Relaxed structures: CdFeSe2

Shear strain was applied to CdFeSe2 between [001] and [010]. The strain is the decrease of the right angle between them, in hundredths of a radian. Indices refer to the conventional cell of the ordered crystal (Cm). Only the atoms relaxed in the strained cells.

CdFeSe2 (Cm), +1.5% shear strain between [001] and [010], spin-polarized, relaxed in PBEsol (GPAW):
8
Lattice="0.0308 4.1039 0 -2.2692 -0.017 -6.6354 -7.1019 -0.0533 -0.0014" pbc="T T T"
Fe -5.846 2.021 -6.58
Se -5.671 2.033 -4.184
Se -2.459 4.078 -4.11
Cd -8.167 1.961 -3.376
Fe -4.727 -0.023 -3.263
Se -4.552 -0.01 -0.866
Se -1.34 2.035 -0.793
Cd -7.017 4.021 -0.058

CdFeSe2 (Cm), +3% shear strain between [001] and [010], spin-polarized, relaxed in PBEsol (GPAW):
8
Lattice="0.0616 4.1039 0 -2.2692 -0.034 -6.6354 -7.1019 -0.1065 -0.0014" pbc="T T T"
Fe -5.831 1.989 -6.58
Se -5.656 2.014 -4.184
Se -2.428 4.052 -4.11
Cd -8.151 1.871 -3.376
Fe -4.727 -0.046 -3.263
Se -4.552 -0.02 -0.866
Se -1.324 2.017 -0.792
Cd -6.985 3.94 -0.058

CdFeSe2 (Cm), +4.5% shear strain between [001] and [010], spin-polarized, relaxed in PBEsol (GPAW):
8
Lattice="0.0923 4.1039 0 -2.2692 -0.051 -6.6354 -7.1019 -0.1598 -0.0014" pbc="T T T"
Fe -5.817 1.958 -6.581
Se -5.642 1.997 -4.185
Se -2.397 4.026 -4.109
Cd -8.133 1.779 -3.375
Fe -4.729 -0.068 -3.263
Se -4.554 -0.03 -0.867
Se -1.308 1.999 -0.791
Cd -6.952 3.857 -0.058
